Monoclinic Ca2GaVO6 from first principles

Ca2GaVO6 was derived from Ca2InVO6 (P21/c; itself made from SrSnO3 by substitution) by replacing In by Ga.

Structure relaxed by PBE in the program VASP. Relaxed separately: the machine-learned potential CHGNet 0.3.0.

Computing times, on virtual CPUs of a shared server
Method | k-points | One run
PBE (VASP) | 4×6×6 | 2.6 min on 12 CPUs
CHGNet 0.3.0 | n/a | under 1 s on 1 CPU
One run is the wall time to compute the 20-atom cell from scratch, at fixed geometry with those k-points, plus any analysis of its bands, orbitals and charges, which differs between methods.

A machine-learned potential finds that this structure, once disturbed, distorts and gains at least 25 meV per atom.

The crystal is monoclinic, P21/c (No. 14), with a = 7.711 Å, b = 5.338 Å, c = 5.431 Å, β = 90.0°. Its sites are O 4e (0.458, 0.216, 0.216), 4e (0.039, 0.209, 0.210), 4e (0.270, 0.577, 0.014); Ca 4e (0.234, 0.486, 0.457); V 2d (1/2, 0, 1/2); Ga 2c (0, 0, 1/2). Ca has 7 O at 2.29 to 2.60 Å; V has 6 O at 1.82 to 1.95 Å; Ga has 6 O at 1.95 to 2.12 Å.

Band gap (eV): PBE gives 0.14
Formation energy (eV/atom): PBE gives −2.509
Volume per atom (Å³): PBE gives 11.18, CHGNet 0.3.0 gives 11.23
Bulk modulus (GPa): CHGNet 0.3.0 gives 149

The PBE gap is so narrow that the bands may be crossed or inverted.

At 0 K, CHGNet 0.3.0 finds it unstable, with imaginary vibration at the zone centre (down to 189i cm⁻¹).